Computed properties of CaRu2S4O2 (C2)

CaRu2S4O2 was modelled from CaRu2O6 (P-31m) by replacing 66.7% of the O by S in an ordered pattern.

VASP relaxed the cell in PBEsol, with PBE PAW potentials (O, S, Ca_sv, Ru_pv), a 520 eV cutoff, Gaussian smearing of 0.1 eV.

Computing times, on virtual CPUs of a shared AMD EPYC server
Method | k-points | One run
PBEsol (VASP) | 7×7×7 | 4.3 min on 2 CPUs
r2SCAN (VASP) | 7×7×7 | 4 min on 6 CPUs
HSE06 (VASP) | 4×4×4 | 23 min on 16 CPUs
One run is the wall time to compute the 9-atom cell from scratch, at fixed geometry with those k-points, plus any analysis of its bands, orbitals and charges, which differs between methods.

The formation energy's elemental references include the S8 molecule. The density of states is a broadened average over interpolated bands, and can be 20% or more from the value at the Fermi level itself.

data_CaRu2S4O2
_symmetry_space_group_name_H-M 'C2'
_symmetry_Int_Tables_number 5
_cell_length_a 5.983
_cell_length_b 10.01
_cell_length_c 4.888
_cell_angle_alpha 90
_cell_angle_beta 93.77
_cell_angle_gamma 90
loop_
_atom_site_label
_atom_site_fract_x
_atom_site_fract_y
_atom_site_fract_z
O1 0.1968 0.1849 0.3161
S1 0.1719 0.8074 0.2181
S2 0.103 0.4852 0.2194
Ca1 0 0.069 0
Ru1 0 0.6647 0.5
Ru2 0 0.3114 0.5

Property | PBEsol
Formation energy (eV/atom) | −0.836
Volume per atom (Å³) | 16.23
Density of states within 0.4 eV of E_F (states/eV per atom) | 0.64

It has no band gap in PBEsol, and the states at the Fermi level are mainly Ru d and S p. The machine-learned potential SevenNet-0 has no result, as it relaxes the crystal to another structure.